Relaxed structures: Sr4SSe3

In Sr4SSe3, every S atom was replaced by O or Te. Each began in the structure of Sr4SSe3, and the atoms and the lattice relaxed within its symmetry.

Sr4SSe3 (Pmmm), relaxed in r2SCAN+D3(BJ):
{"group": "Pmmm", "cell": {"a": 4.367, "b": 6.184, "c": 8.744}, "sites": [["S", "1g", 0, 0.5, 0.5], ["Se", "1e", 0, 0.5, 0], ["Se", "2s", 0.5, 0, 0.2515], ["Sr", "1a", 0, 0, 0], ["Sr", "1c", 0, 0, 0.5], ["Sr", "2t", 0.5, 0.5, 0.2574]]}

Sr4OSe3 (Pmmm), unstable to distortion according to a learned potential, relaxed in PBEsol:
{"group": "Pmmm", "cell": {"a": 4.139, "b": 6.043, "c": 8.517}, "sites": [["O", "1g", 0, 0.5, 0.5], ["Se", "1e", 0, 0.5, 0], ["Se", "2s", 0.5, 0, 0.2551], ["Sr", "1a", 0, 0, 0], ["Sr", "1c", 0, 0, 0.5], ["Sr", "2t", 0.5, 0.5, 0.2868]]}

Sr4OSe3 (Pmmm), unstable to distortion according to a learned potential, relaxed in r2SCAN+D3(BJ):
{"group": "Pmmm", "cell": {"a": 4.169, "b": 6.076, "c": 8.559}, "sites": [["O", "1g", 0, 0.5, 0.5], ["Se", "1e", 0, 0.5, 0], ["Se", "2s", 0.5, 0, 0.2554], ["Sr", "1a", 0, 0, 0], ["Sr", "1c", 0, 0, 0.5], ["Sr", "2t", 0.5, 0.5, 0.2867]]}

Sr4TeSe3 (Pmmm), relaxed in r2SCAN+D3(BJ):
{"group": "Pmmm", "cell": {"a": 4.479, "b": 6.362, "c": 8.986}, "sites": [["Se", "1e", 0, 0.5, 0], ["Se", "2s", 0.5, 0, 0.2467], ["Sr", "1a", 0, 0, 0], ["Sr", "1c", 0, 0, 0.5], ["Sr", "2t", 0.5, 0.5, 0.2368], ["Te", "1g", 0, 0.5, 0.5]]}
